Relaxed structures: Sc6Bi2SbTe3

Biaxial strain was applied to Sc6Bi2SbTe3 in the (001) plane. Positive strain is tensile. Indices refer to the conventional cell of the ordered crystal (C2/m). On the hexagonal axes of the simpler crystal in which Sb and Bi aren't told apart, (001) is of the type {0001}. The atoms and the rest of the lattice relaxed, so that the only stress is the imposed one.

Sc6Bi2SbTe3 (C2/m), relaxed in r2SCAN+SOC:
{"group": "C2/m", "cell": {"a": 7.269, "b": 12.572, "c": 7.256, "beta": 109.49}, "sites": [["Bi", "4g", 0, 0.3339, 0], ["Sb", "2a", 0, 0, 0], ["Sc", "4i", 0.2441, 0, 0.7559], ["Sc", "8j", 0.2438, 0.1633, 0.2429], ["Te", "2d", 0, 0.5, 0.5], ["Te", "4h", 0, 0.1688, 0.5]]}

Sc6Bi2SbTe3 (C2/m), relaxed in HSE06:
{"group": "C2/m", "cell": {"a": 7.257, "b": 12.517, "c": 7.221, "beta": 109.56}, "sites": [["Bi", "4g", 0, 0.3342, 0], ["Sb", "2a", 0, 0, 0], ["Sc", "4i", 0.2427, 0, 0.7554], ["Sc", "8j", 0.2436, 0.1632, 0.2432], ["Te", "2d", 0, 0.5, 0.5], ["Te", "4h", 0, 0.1691, 0.5]]}

Sc6Bi2SbTe3 (C2/m), -1.5% biaxial strain in the (001) plane, relaxed in r2SCAN:
{"group": "C2/m", "cell": {"a": 7.171, "b": 12.384, "c": 7.345, "beta": 108.96}, "sites": [["Bi", "4g", 0, 0.334, 0], ["Sb", "2a", 0, 0, 0], ["Sc", "4i", 0.2438, 0, 0.7553], ["Sc", "8j", 0.2441, 0.1633, 0.2435], ["Te", "2d", 0, 0.5, 0.5], ["Te", "4h", 0, 0.1688, 0.5]]}

Sc6Bi2SbTe3 (C2/m), -1.5% biaxial strain in the (001) plane, relaxed in PBEsol:
{"group": "C2/m", "cell": {"a": 7.082, "b": 12.218, "c": 7.251, "beta": 108.91}, "sites": [["Bi", "4g", 0, 0.3345, 0], ["Sb", "2a", 0, 0, 0], ["Sc", "4i", 0.2419, 0, 0.7507], ["Sc", "8j", 0.2447, 0.1634, 0.2462], ["Te", "2d", 0, 0.5, 0.5], ["Te", "4h", 0, 0.1696, 0.5]]}

Sc6Bi2SbTe3 (C2/m), -1.5% biaxial strain in the (001) plane, relaxed in r2SCAN+SOC:
{"group": "C2/m", "cell": {"a": 7.161, "b": 12.384, "c": 7.341, "beta": 108.95}, "sites": [["Bi", "4g", 0, 0.3339, 0], ["Sb", "2a", 0, 0, 0], ["Sc", "4i", 0.244, 0, 0.7552], ["Sc", "8j", 0.2442, 0.1633, 0.2435], ["Te", "2d", 0, 0.5, 0.5], ["Te", "4h", 0, 0.1688, 0.5]]}

Sc6Bi2SbTe3 (C2/m), -1.5% biaxial strain in the (001) plane, relaxed in HSE06:
{"group": "C2/m", "cell": {"a": 7.147, "b": 12.33, "c": 7.309, "beta": 109.0}, "sites": [["Bi", "4g", 0, 0.3342, 0], ["Sb", "2a", 0, 0, 0], ["Sc", "4i", 0.2429, 0, 0.7549], ["Sc", "8j", 0.2439, 0.1633, 0.2436], ["Te", "2d", 0, 0.5, 0.5], ["Te", "4h", 0, 0.1691, 0.5]]}

Sc6Bi2SbTe3 (C2/m), -3% biaxial strain in the (001) plane, relaxed in r2SCAN:
{"group": "C2/m", "cell": {"a": 7.062, "b": 12.195, "c": 7.436, "beta": 108.41}, "sites": [["Bi", "4g", 0, 0.3339, 0], ["Sb", "2a", 0, 0, 0], ["Sc", "4i", 0.244, 0, 0.7547], ["Sc", "8j", 0.2444, 0.1634, 0.2441], ["Te", "2d", 0, 0.5, 0.5], ["Te", "4h", 0, 0.1687, 0.5]]}

Sc6Bi2SbTe3 (C2/m), -3% biaxial strain in the (001) plane, relaxed in PBEsol:
{"group": "C2/m", "cell": {"a": 6.974, "b": 12.032, "c": 7.356, "beta": 108.33}, "sites": [["Bi", "4g", 0, 0.3344, 0], ["Sb", "2a", 0, 0, 0], ["Sc", "4i", 0.2421, 0, 0.7499], ["Sc", "8j", 0.2451, 0.1635, 0.2471], ["Te", "2d", 0, 0.5, 0.5], ["Te", "4h", 0, 0.1695, 0.5]]}

Sc6Bi2SbTe3 (C2/m), -3% biaxial strain in the (001) plane, relaxed in r2SCAN+SOC:
{"group": "C2/m", "cell": {"a": 7.052, "b": 12.195, "c": 7.432, "beta": 108.4}, "sites": [["Bi", "4g", 0, 0.3339, 0], ["Sb", "2a", 0, 0, 0], ["Sc", "4i", 0.2441, 0, 0.7545], ["Sc", "8j", 0.2445, 0.1634, 0.2442], ["Te", "2d", 0, 0.5, 0.5], ["Te", "4h", 0, 0.1687, 0.5]]}

Sc6Bi2SbTe3 (C2/m), -3% biaxial strain in the (001) plane, relaxed in HSE06:
{"group": "C2/m", "cell": {"a": 7.039, "b": 12.142, "c": 7.404, "beta": 108.43}, "sites": [["Bi", "4g", 0, 0.3341, 0], ["Sb", "2a", 0, 0, 0], ["Sc", "4i", 0.2432, 0, 0.7544], ["Sc", "8j", 0.2442, 0.1634, 0.2441], ["Te", "2d", 0, 0.5, 0.5], ["Te", "4h", 0, 0.169, 0.5]]}

Sc6Bi2SbTe3 (C2/m), -4.5% biaxial strain in the (001) plane, relaxed in r2SCAN:
{"group": "C2/m", "cell": {"a": 6.953, "b": 12.007, "c": 7.53, "beta": 107.87}, "sites": [["Bi", "4g", 0, 0.3339, 0], ["Sb", "2a", 0, 0, 0], ["Sc", "4i", 0.2441, 0, 0.7541], ["Sc", "8j", 0.2447, 0.1635, 0.2446], ["Te", "2d", 0, 0.5, 0.5], ["Te", "4h", 0, 0.1686, 0.5]]}

Sc6Bi2SbTe3 (C2/m), -4.5% biaxial strain in the (001) plane, relaxed in PBEsol:
{"group": "C2/m", "cell": {"a": 6.866, "b": 11.846, "c": 7.463, "beta": 107.76}, "sites": [["Bi", "4g", 0, 0.3343, 0], ["Sb", "2a", 0, 0, 0], ["Sc", "4i", 0.2423, 0, 0.7492], ["Sc", "8j", 0.2456, 0.1636, 0.2479], ["Te", "2d", 0, 0.5, 0.5], ["Te", "4h", 0, 0.1693, 0.5]]}

Sc6Bi2SbTe3 (C2/m), -4.5% biaxial strain in the (001) plane, relaxed in r2SCAN+SOC:
{"group": "C2/m", "cell": {"a": 6.943, "b": 12.006, "c": 7.527, "beta": 107.86}, "sites": [["Bi", "4g", 0, 0.3339, 0], ["Sb", "2a", 0, 0, 0], ["Sc", "4i", 0.2442, 0, 0.7538], ["Sc", "8j", 0.2448, 0.1635, 0.2448], ["Te", "2d", 0, 0.5, 0.5], ["Te", "4h", 0, 0.1687, 0.5]]}

Sc6Bi2SbTe3 (C2/m), -4.5% biaxial strain in the (001) plane, relaxed in HSE06:
{"group": "C2/m", "cell": {"a": 6.93, "b": 11.954, "c": 7.503, "beta": 107.89}, "sites": [["Bi", "4g", 0, 0.334, 0], ["Sb", "2a", 0, 0, 0], ["Sc", "4i", 0.2435, 0, 0.754], ["Sc", "8j", 0.2445, 0.1636, 0.2446], ["Te", "2d", 0, 0.5, 0.5], ["Te", "4h", 0, 0.1688, 0.5]]}

Sc6Bi2SbTe3 (C2/m), -4.5% biaxial strain in the (001) plane, other dimensions held, relaxed in r2SCAN:
{"group": "C2/m", "cell": {"a": 6.953, "b": 12.007, "c": 7.222, "beta": 108.7}, "sites": [["Bi", "4g", 0, 0.3342, 0], ["Sb", "2a", 0, 0, 0], ["Sc", "4i", 0.2433, 0, 0.7516], ["Sc", "8j", 0.2451, 0.1637, 0.246], ["Te", "2d", 0, 0.5, 0.5], ["Te", "4h", 0, 0.1692, 0.5]]}

Sc6Bi2SbTe3 (C2/m), -4.5% biaxial strain in the (001) plane, other dimensions held, relaxed in PBEsol:
{"group": "C2/m", "cell": {"a": 6.866, "b": 11.846, "c": 7.118, "beta": 108.69}, "sites": [["Bi", "4g", 0, 0.3348, 0], ["Sb", "2a", 0, 0, 0], ["Sc", "4i", 0.2413, 0, 0.7471], ["Sc", "8j", 0.2456, 0.1638, 0.2485], ["Te", "2d", 0, 0.5, 0.5], ["Te", "4h", 0, 0.17, 0.5]]}

Sc6Bi2SbTe3 (C2/m), -4.5% biaxial strain in the (001) plane, other dimensions held, relaxed in r2SCAN+SOC:
{"group": "C2/m", "cell": {"a": 6.943, "b": 12.006, "c": 7.219, "beta": 108.67}, "sites": [["Bi", "4g", 0, 0.3342, 0], ["Sb", "2a", 0, 0, 0], ["Sc", "4i", 0.2434, 0, 0.7514], ["Sc", "8j", 0.2452, 0.1637, 0.2461], ["Te", "2d", 0, 0.5, 0.5], ["Te", "4h", 0, 0.1692, 0.5]]}

Sc6Bi2SbTe3 (C2/m), -4.5% biaxial strain in the (001) plane, other dimensions held, relaxed in HSE06:
{"group": "C2/m", "cell": {"a": 6.93, "b": 11.954, "c": 7.185, "beta": 108.75}, "sites": [["Bi", "4g", 0, 0.3345, 0], ["Sb", "2a", 0, 0, 0], ["Sc", "4i", 0.2426, 0, 0.751], ["Sc", "8j", 0.2449, 0.1638, 0.2461], ["Te", "2d", 0, 0.5, 0.5], ["Te", "4h", 0, 0.1695, 0.5]]}
